Relaxed structures: Ag2Cr2O7

In Ag2Cr2O7, one Ag atom in 6 was replaced by Ca, Co or Pb. All runs used one cell of 33 atoms, in which the atoms and the lattice relaxed.

Ag2Cr2O7 (C2/m), relaxed in r2SCANh:
{"group": "C2/m", "cell": {"a": 7.362, "b": 9.102, "c": 4.878, "beta": 102.74}, "sites": [["Ag", "4g", 0, 0.3039, 0], ["Cr", "4i", 0.2148, 0, 0.41], ["O", "2c", 0, 0, 0.5], ["O", "4i", 0.1261, 0.5, 0.3041], ["O", "8j", 0.2304, 0.1451, 0.2267]]}

Ag2Cr2O7 (C2/m), relaxed in HSE06:
{"group": "C2/m", "cell": {"a": 7.497, "b": 9.349, "c": 4.973, "beta": 104.15}, "sites": [["Ag", "4g", 0, 0.3078, 0], ["Cr", "4i", 0.2087, 0, 0.4093], ["O", "2c", 0, 0, 0.5], ["O", "4i", 0.1302, 0.5, 0.3102], ["O", "8j", 0.2211, 0.1402, 0.2301]]}

Ca substituting for Ag in Ag2Cr2O7 (C2/m), 1 in 6, spin-polarized, relaxed in r2SCAN:
{"group": "C2", "cell": {"a": 13.485, "b": 9.101, "c": 7.826, "beta": 97.33}, "sites": [["Ag", "2b", 0, 0.9663, 0.5], ["Ag", "4c", 0.1633, 0.4698, 0.1711], ["Ag", "4c", 0.1686, 0.8618, 0.1667], ["Ca", "2b", 0, 0.3557, 0.5], ["Cr", "4c", 0.0677, 0.6735, 0.7837], ["Cr", "4c", 0.1028, 0.1584, 0.8884], ["Cr", "4c", 0.2301, 0.1704, 0.4473], ["O", "2a", 0, 0.1446, 0], ["O", "4c", 0.0014, 0.8183, 0.2648], ["O", "4c", 0.0042, 0.5248, 0.7209], ["O", "4c", 0.0606, 0.1623, 0.6821], ["O", "4c", 0.1075, 0.6671, 0.9886], ["O", "4c", 0.156, 0.3143, 0.4024], ["O", "4c", 0.1637, 0.3079, 0.9462], ["O", "4c", 0.1682, 0.0202, 0.3924], ["O", "4c", 0.1711, 0.6851, 0.6741], ["O", "4c", 0.1738, 0.0162, 0.9374], ["O", "4c", 0.2236, 0.6667, 0.3503]]}

Ca substituting for Ag in Ag2Cr2O7 (C2/m), 1 in 6, spin-polarized, relaxed in PBEsol:
{"group": "C2", "cell": {"a": 13.517, "b": 9.043, "c": 7.714, "beta": 96.99}, "sites": [["Ag", "2b", 0, 0.9707, 0.5], ["Ag", "4c", 0.1636, 0.4728, 0.1702], ["Ag", "4c", 0.1687, 0.8599, 0.1675], ["Ca", "2b", 0, 0.3535, 0.5], ["Cr", "4c", 0.0661, 0.6739, 0.7823], ["Cr", "4c", 0.1035, 0.1583, 0.8902], ["Cr", "4c", 0.2301, 0.1697, 0.4471], ["O", "2a", 0, 0.143, 0], ["O", "4c", 0.0018, 0.8206, 0.2705], ["O", "4c", 0.0022, 0.5237, 0.7217], ["O", "4c", 0.0625, 0.1605, 0.6793], ["O", "4c", 0.1058, 0.6704, 0.991], ["O", "4c", 0.1566, 0.3144, 0.3986], ["O", "4c", 0.1621, 0.3111, 0.9495], ["O", "4c", 0.1694, 0.6822, 0.6712], ["O", "4c", 0.1696, 0.0173, 0.3908], ["O", "4c", 0.1751, 0.0154, 0.9434], ["O", "4c", 0.2256, 0.6662, 0.3456]]}

Co substituting for Ag in Ag2Cr2O7 (C2/m), 1 in 6, spin-polarized, relaxed in r2SCAN:
{"group": "C2", "cell": {"a": 13.357, "b": 8.946, "c": 7.719, "beta": 98.41}, "sites": [["Ag", "2b", 0, 0.9632, 0.5], ["Ag", "4c", 0.1597, 0.8528, 0.161], ["Ag", "4c", 0.1771, 0.4644, 0.1747], ["Co", "2b", 0, 0.3437, 0.5], ["Cr", "4c", 0.0795, 0.6598, 0.7658], ["Cr", "4c", 0.0996, 0.1718, 0.8811], ["Cr", "4c", 0.2173, 0.1806, 0.4431], ["O", "2a", 0, 0.1917, 0], ["O", "4c", 0.0062, 0.7877, 0.286], ["O", "4c", 0.0419, 0.5001, 0.678], ["O", "4c", 0.0528, 0.1801, 0.6704], ["O", "4c", 0.1061, 0.6455, 0.9776], ["O", "4c", 0.1376, 0.3262, 0.411], ["O", "4c", 0.155, 0.012, 0.9282], ["O", "4c", 0.1581, 0.0268, 0.3781], ["O", "4c", 0.1778, 0.3077, 0.9416], ["O", "4c", 0.1891, 0.7192, 0.6879], ["O", "4c", 0.2287, 0.6661, 0.3542]]}

Co substituting for Ag in Ag2Cr2O7 (C2/m), 1 in 6, spin-polarized, relaxed in PBEsol (doubtful):
{"group": "C2", "cell": {"a": 13.439, "b": 8.789, "c": 7.617, "beta": 98.62}, "sites": [["Ag", "2b", 0, 0.9636, 0.5], ["Ag", "4c", 0.156, 0.846, 0.1616], ["Ag", "4c", 0.1858, 0.4637, 0.1701], ["Co", "2b", 0, 0.3461, 0.5], ["Cr", "4c", 0.0802, 0.6586, 0.7631], ["Cr", "4c", 0.0979, 0.175, 0.8801], ["Cr", "4c", 0.2159, 0.1833, 0.4388], ["O", "2a", 0, 0.2051, 0], ["O", "4c", 0.008, 0.7864, 0.2919], ["O", "4c", 0.0482, 0.495, 0.6697], ["O", "4c", 0.0504, 0.1819, 0.6655], ["O", "4c", 0.1058, 0.6421, 0.9799], ["O", "4c", 0.1355, 0.3286, 0.4133], ["O", "4c", 0.1487, 0.009, 0.9305], ["O", "4c", 0.1579, 0.0273, 0.3681], ["O", "4c", 0.1803, 0.3096, 0.9374], ["O", "4c", 0.1901, 0.7245, 0.6878], ["O", "4c", 0.2316, 0.6617, 0.3543]]}

Pb substituting for Ag in Ag2Cr2O7 (C2/m), 1 in 6, spin-polarized, relaxed in r2SCAN:
{"group": "C2", "cell": {"a": 13.341, "b": 9.113, "c": 7.957, "beta": 97.17}, "sites": [["Ag", "2b", 0, 0.9657, 0.5], ["Ag", "4c", 0.1663, 0.8664, 0.1725], ["Ag", "4c", 0.1746, 0.4713, 0.1611], ["Cr", "4c", 0.0642, 0.6689, 0.7874], ["Cr", "4c", 0.1019, 0.1717, 0.8855], ["Cr", "4c", 0.2354, 0.158, 0.4496], ["O", "2a", 0, 0.179, 0], ["O", "4c", 0.0005, 0.8172, 0.7312], ["O", "4c", 0.0103, 0.5254, 0.2393], ["O", "4c", 0.0573, 0.165, 0.6819], ["O", "4c", 0.1164, 0.6801, 0.9819], ["O", "4c", 0.156, 0.6429, 0.6531], ["O", "4c", 0.1667, 0.0116, 0.4031], ["O", "4c", 0.1681, 0.3045, 0.3861], ["O", "4c", 0.1685, 0.0267, 0.9446], ["O", "4c", 0.1689, 0.3193, 0.9296], ["O", "4c", 0.2271, 0.6653, 0.3482], ["Pb", "2b", 0, 0.3673, 0.5]]}

Pb substituting for Ag in Ag2Cr2O7 (C2/m), 1 in 6, spin-polarized, relaxed in PBEsol:
{"group": "C2", "cell": {"a": 13.382, "b": 9.078, "c": 7.838, "beta": 96.96}, "sites": [["Ag", "2b", 0, 0.9689, 0.5], ["Ag", "4c", 0.168, 0.8637, 0.1725], ["Ag", "4c", 0.1725, 0.4745, 0.1609], ["Cr", "4c", 0.0626, 0.6712, 0.7862], ["Cr", "4c", 0.1033, 0.1679, 0.8882], ["Cr", "4c", 0.2353, 0.1593, 0.4483], ["O", "2a", 0, 0.1687, 0], ["O", "4c", 0.0009, 0.8203, 0.2732], ["O", "4c", 0.0111, 0.5256, 0.2445], ["O", "4c", 0.0603, 0.1607, 0.6802], ["O", "4c", 0.1129, 0.6821, 0.9857], ["O", "4c", 0.1565, 0.6478, 0.6546], ["O", "4c", 0.1667, 0.3195, 0.9356], ["O", "4c", 0.1678, 0.3066, 0.3849], ["O", "4c", 0.1682, 0.0112, 0.3983], ["O", "4c", 0.1719, 0.0239, 0.9496], ["O", "4c", 0.2279, 0.6648, 0.345], ["Pb", "2b", 0, 0.3643, 0.5]]}
